Relaxed structures: HfZr2TiO8

Biaxial strain was applied to HfZr2TiO8 in the (010) plane. Positive strain is tensile. Indices refer to the conventional cell of the ordered crystal (Pm). The atoms and the rest of the lattice relaxed, so that the only stress is the imposed one.

HfZr2TiO8 (Pm), relaxed in PBE (GPAW):
{"group": "Pm", "cell": {"a": 5.407, "b": 3.455, "c": 7.634, "beta": 104.21}, "sites": [["Hf", "1b", 0.5141, 0.5, 0.7054], ["O", "1a", 0.3208, 0, 0.7332], ["O", "1a", 0.3355, 0, 0.244], ["O", "1a", 0.8195, 0, 0.7485], ["O", "1a", 0.8287, 0, 0.2666], ["O", "1b", 0.1398, 0.5, 0.517], ["O", "1b", 0.1781, 0.5, 0.005], ["O", "1b", 0.6735, 0.5, 0.4907], ["O", "1b", 0.6917, 0.5, 0.9894], ["Ti", "1a", 0.9788, 0, 0.546], ["Zr", "1a", 0.9897, 0, 0.0422], ["Zr", "1b", 0.5297, 0.5, 0.212]]}

HfZr2TiO8 (Pm), -0.5% biaxial strain in the (010) plane, relaxed in PBE (GPAW):
{"group": "Pm", "cell": {"a": 5.38, "b": 3.467, "c": 7.593, "beta": 104.17}, "sites": [["Hf", "1b", 0.5128, 0.5, 0.7058], ["O", "1a", 0.3197, 0, 0.7338], ["O", "1a", 0.3356, 0, 0.2443], ["O", "1a", 0.818, 0, 0.7482], ["O", "1a", 0.8287, 0, 0.2667], ["O", "1b", 0.1406, 0.5, 0.5162], ["O", "1b", 0.1787, 0.5, 0.0043], ["O", "1b", 0.6746, 0.5, 0.4913], ["O", "1b", 0.6927, 0.5, 0.9899], ["Ti", "1a", 0.9791, 0, 0.5456], ["Zr", "1a", 0.9902, 0, 0.0417], ["Zr", "1b", 0.5295, 0.5, 0.2123]]}

HfZr2TiO8 (Pm), -1% biaxial strain in the (010) plane, relaxed in PBE (GPAW):
{"group": "Pm", "cell": {"a": 5.353, "b": 3.48, "c": 7.555, "beta": 104.17}, "sites": [["Hf", "1b", 0.5117, 0.5, 0.7061], ["O", "1a", 0.3185, 0, 0.7345], ["O", "1a", 0.3357, 0, 0.2447], ["O", "1a", 0.8164, 0, 0.7479], ["O", "1a", 0.8285, 0, 0.2667], ["O", "1b", 0.1413, 0.5, 0.5153], ["O", "1b", 0.1792, 0.5, 0.0035], ["O", "1b", 0.6758, 0.5, 0.4919], ["O", "1b", 0.6937, 0.5, 0.9904], ["Ti", "1a", 0.9793, 0, 0.5453], ["Zr", "1a", 0.9907, 0, 0.0411], ["Zr", "1b", 0.5293, 0.5, 0.2126]]}

HfZr2TiO8 (Pm), -1.5% biaxial strain in the (010) plane, relaxed in PBE (GPAW):
{"group": "Pm", "cell": {"a": 5.326, "b": 3.492, "c": 7.517, "beta": 104.17}, "sites": [["Hf", "1b", 0.5106, 0.5, 0.7065], ["O", "1a", 0.3174, 0, 0.7351], ["O", "1a", 0.3358, 0, 0.2452], ["O", "1a", 0.8147, 0, 0.7476], ["O", "1a", 0.8283, 0, 0.2666], ["O", "1b", 0.1419, 0.5, 0.5143], ["O", "1b", 0.1797, 0.5, 0.0027], ["O", "1b", 0.6771, 0.5, 0.4926], ["O", "1b", 0.6949, 0.5, 0.991], ["Ti", "1a", 0.9794, 0, 0.5449], ["Zr", "1a", 0.9912, 0, 0.0406], ["Zr", "1b", 0.5291, 0.5, 0.2129]]}

HfZr2TiO8 (Pm), -1.5% biaxial strain in the (010) plane, other dimensions held, relaxed in PBE (GPAW):
{"group": "Pm", "cell": {"a": 5.326, "b": 3.456, "c": 7.517, "beta": 104.17}, "sites": [["Hf", "1b", 0.5114, 0.5, 0.7064], ["O", "1a", 0.3156, 0, 0.7366], ["O", "1a", 0.3339, 0, 0.2474], ["O", "1a", 0.8138, 0, 0.7478], ["O", "1a", 0.8268, 0, 0.2662], ["O", "1b", 0.1437, 0.5, 0.512], ["O", "1b", 0.1811, 0.5, 0.0016], ["O", "1b", 0.6797, 0.5, 0.4929], ["O", "1b", 0.695, 0.5, 0.9909], ["Ti", "1a", 0.979, 0, 0.5445], ["Zr", "1a", 0.9906, 0, 0.0406], ["Zr", "1b", 0.5293, 0.5, 0.2131]]}
